Relaxed structures: YAu2GaAl

One point defect at a time was put into YAu2GaAl: Al vacancy; Y vacancy. The perfect cell has 30 atoms. Its lattice was held, and the atoms relaxed.

A neutral Al vacancy in YAu2GaAl (P4/nmm), 30-atom cell, relaxed in r2SCAN:
{"group": "C222", "cell": {"a": 6.051, "b": 18.154, "c": 10.655}, "sites": [["Al", "2c", 0, 0.5, 0.5], ["Al", "4h", 0, 0.169, 0.5], ["Al", "4h", 0, 0.3334, 0.5], ["Au", "2a", 0, 0, 0], ["Au", "2b", 0, 0.5, 0], ["Au", "4g", 0, 0.1648, 0], ["Au", "4g", 0, 0.3367, 0], ["Au", "4k", 0.25, 0.25, 0.6351], ["Au", "8l", 0.2369, 0.0807, 0.3754], ["Ga", "4k", 0.25, 0.25, 0.8679], ["Ga", "8l", 0.2473, 0.0816, 0.1415], ["Y", "4k", 0.25, 0.25, 0.2419], ["Y", "8l", 0.2495, 0.4173, 0.752]]}

A neutral Al vacancy in YAu2GaAl (P4/nmm), 30-atom cell, relaxed in PBEsol:
{"group": "C222", "cell": {"a": 6.009, "b": 18.028, "c": 10.619}, "sites": [["Al", "2c", 0, 0.5, 0.5], ["Al", "4h", 0, 0.1692, 0.5], ["Al", "4h", 0, 0.3347, 0.5], ["Au", "2a", 0, 0, 0], ["Au", "2b", 0, 0.5, 0], ["Au", "4g", 0, 0.1645, 0], ["Au", "4g", 0, 0.3368, 0], ["Au", "4k", 0.25, 0.25, 0.6353], ["Au", "8l", 0.2315, 0.0789, 0.3759], ["Ga", "4k", 0.25, 0.25, 0.8678], ["Ga", "8l", 0.2473, 0.0816, 0.1424], ["Y", "4k", 0.25, 0.25, 0.2414], ["Y", "8l", 0.2475, 0.4169, 0.7535]]}

A neutral Y vacancy in YAu2GaAl (P4/nmm), 30-atom cell, relaxed in r2SCAN:
{"group": "Cmm2", "cell": {"a": 6.051, "b": 18.154, "c": 10.655}, "sites": [["Al", "4c", 0.25, 0.25, 0.5051], ["Al", "8f", 0.2498, 0.4159, 0.4984], ["Au", "2a", 0, 0, 0.6282], ["Au", "2b", 0, 0.5, 0.3686], ["Au", "4c", 0.25, 0.25, 0.0059], ["Au", "4e", 0, 0.1693, 0.3698], ["Au", "4e", 0, 0.3339, 0.6349], ["Au", "8f", 0.2484, 0.4173, 0.9961], ["Ga", "2a", 0, 0, 0.8606], ["Ga", "2b", 0, 0.5, 0.1374], ["Ga", "4e", 0, 0.162, 0.1374], ["Ga", "4e", 0, 0.3307, 0.8659], ["Y", "2b", 0, 0.5, 0.7465], ["Y", "4e", 0, 0.167, 0.7544], ["Y", "4e", 0, 0.3327, 0.2448]]}

A neutral Y vacancy in YAu2GaAl (P4/nmm), 30-atom cell, relaxed in PBEsol:
{"group": "Cmm2", "cell": {"a": 6.009, "b": 18.028, "c": 10.619}, "sites": [["Al", "4c", 0.25, 0.25, 0.5052], ["Al", "8f", 0.2495, 0.4158, 0.4984], ["Au", "2a", 0, 0, 0.6285], ["Au", "2b", 0, 0.5, 0.3678], ["Au", "4c", 0.25, 0.25, 0.0073], ["Au", "4e", 0, 0.1694, 0.369], ["Au", "4e", 0, 0.3339, 0.6356], ["Au", "8f", 0.2476, 0.4173, 0.9952], ["Ga", "2a", 0, 0, 0.86], ["Ga", "2b", 0, 0.5, 0.1374], ["Ga", "4e", 0, 0.1611, 0.1375], ["Ga", "4e", 0, 0.33, 0.8659], ["Y", "2b", 0, 0.5, 0.7469], ["Y", "4e", 0, 0.1669, 0.7553], ["Y", "4e", 0, 0.3324, 0.2443]]}
